Relaxed structures: MnCo7

Biaxial strain was applied to MnCo7 in the (110) plane. Positive strain is tensile. The atoms and the rest of the lattice relaxed, so that the only stress is the imposed one.

MnCo7 (P4/mmm), spin-polarized, unstable to distortion according to a learned potential, relaxed in PBE (VASP):
{"group": "P4/mmm", "cell": {"a": 5.69, "c": 2.79}, "sites": [["Co", "1b", 0, 0, 0.5], ["Co", "2e", 0, 0.5, 0.5], ["Co", "4j", 0.2485, 0.2485, 0], ["Mn", "1d", 0.5, 0.5, 0.5]]}

MnCo7 (P4/mmm), -2% biaxial strain in the (110) plane, spin-polarized, relaxed in PBE (VASP):
{"group": "P2/m", "cell": {"a": 5.669, "b": 2.734, "c": 5.676, "beta": 91.94}, "sites": [["Co", "1b", 0, 0.5, 0], ["Co", "1e", 0.5, 0.5, 0], ["Co", "1f", 0, 0.5, 0.5], ["Co", "2m", 0.249, 0, 0.249], ["Co", "2m", 0.249, 0, 0.751], ["Mn", "1h", 0.5, 0.5, 0.5]]}

MnCo7 (P4/mmm), -1% biaxial strain in the (110) plane, spin-polarized, relaxed in PBE (VASP):
{"group": "Cmmm", "cell": {"a": 7.966, "b": 8.103, "c": 2.762}, "sites": [["Co", "2d", 0, 0, 0.5], ["Co", "4f", 0.25, 0.25, 0.5], ["Co", "4g", 0.2487, 0, 0], ["Co", "4i", 0, 0.2488, 0], ["Mn", "2c", 0, 0.5, 0.5]]}

MnCo7 (P4/mmm), +1% biaxial strain in the (110) plane, spin-polarized, relaxed in PBE (VASP):
{"group": "Cmmm", "cell": {"a": 7.99, "b": 8.127, "c": 2.818}, "sites": [["Co", "2d", 0, 0, 0.5], ["Co", "4f", 0.25, 0.25, 0.5], ["Co", "4g", 0.2481, 0, 0], ["Co", "4i", 0, 0.2484, 0], ["Mn", "2c", 0, 0.5, 0.5]]}

MnCo7 (P4/mmm), +2% biaxial strain in the (110) plane, spin-polarized, relaxed in PBE (VASP):
{"group": "P2/m", "cell": {"a": 5.708, "b": 2.846, "c": 5.709, "beta": 91.93}, "sites": [["Co", "1b", 0, 0.5, 0], ["Co", "1e", 0.5, 0.5, 0], ["Co", "1f", 0, 0.5, 0.5], ["Co", "2m", 0.2477, 0, 0.2477], ["Co", "2m", 0.2482, 0, 0.7518], ["Mn", "1h", 0.5, 0.5, 0.5]]}

MnCo7 (P4/mmm), +2% biaxial strain in the (110) plane, other dimensions held, spin-polarized, relaxed in PBE (VASP):
{"group": "Cmmm", "cell": {"a": 8.047, "b": 8.208, "c": 2.846}, "sites": [["Co", "2d", 0, 0, 0.5], ["Co", "4f", 0.25, 0.25, 0.5], ["Co", "4g", 0.2476, 0, 0], ["Co", "4i", 0, 0.2479, 0], ["Mn", "2c", 0, 0.5, 0.5]]}
